Relaxed structures: Nb6PbSn

In Nb6PbSn, one Sn atom in 4 was replaced by Mg or In. All runs used one cell of 32 atoms, in which the atoms and the lattice relaxed.

Mg substituting for Sn in Nb6PbSn (Pm-3), 1 in 4, relaxed in PBE (VASP):
{"group": "Im-3", "cell": {"a": 10.674}, "sites": [["Mg", "2a", 0, 0, 0], ["Nb", "24g", 0, 0.1218, 0.2508], ["Nb", "24g", 0, 0.3766, 0.2492], ["Pb", "8c", 0.25, 0.25, 0.25], ["Sn", "6b", 0, 0, 0.5]]}

In substituting for Sn in Nb6PbSn (Pm-3), 1 in 4, relaxed in PBE (VASP):
{"group": "Im-3", "cell": {"a": 10.685}, "sites": [["In", "2a", 0, 0, 0], ["Nb", "24g", 0, 0.1229, 0.2513], ["Nb", "24g", 0, 0.3766, 0.2495], ["Pb", "8c", 0.25, 0.25, 0.25], ["Sn", "6b", 0, 0, 0.5]]}
